Relaxed structures: Nb2Fe

Superlattices of Nb2Fe and Zr2Fe were built with (100) interfaces. Each has n planes of Nb and then n of Zr, and n was varied. Each stands free: its atoms and lattice relaxed, so the two kinds of layer share one in-plane lattice. The two pure crystals are given unstrained, in the same structure.

Nb2Fe (I4/mmm), spin-polarized, relaxed in MS-B86bl (VASP):
{"group": "I4/mmm", "cell": {"a": 3.111, "c": 9.757}, "sites": [["Fe", "2a", 0, 0, 0], ["Nb", "4e", 0, 0, 0.3449]]}

ZrNbFe (P4/mmm), 1 + 1 superlattice, spin-polarized, relaxed in LDA (GPAW):
{"group": "P4/mmm", "cell": {"a": 3.089, "c": 9.906}, "sites": [["Fe", "1a", 0, 0, 0], ["Fe", "1d", 0.5, 0.5, 0.5], ["Nb", "2h", 0.5, 0.5, 0.1468], ["Zr", "2g", 0, 0, 0.3438]]}

Zr2Fe (I4/mmm), spin-polarized, relaxed in PBEsol (VASP):
{"group": "I4/mmm", "cell": {"a": 3.181, "c": 10.386}, "sites": [["Fe", "2a", 0, 0, 0], ["Zr", "4e", 0, 0, 0.3518]]}

Zr2Fe (I4/mmm), spin-polarized, relaxed in LDA (GPAW):
{"group": "I4/mmm", "cell": {"a": 3.142, "c": 10.246}, "sites": [["Fe", "2a", 0, 0, 0], ["Zr", "4e", 0, 0, 0.3513]]}

Zr2Fe (I4/mmm), spin-polarized, relaxed in MS-B86bl (VASP):
{"group": "I4/mmm", "cell": {"a": 3.231, "c": 10.593}, "sites": [["Fe", "2a", 0, 0, 0], ["Zr", "4e", 0, 0, 0.3533]]}
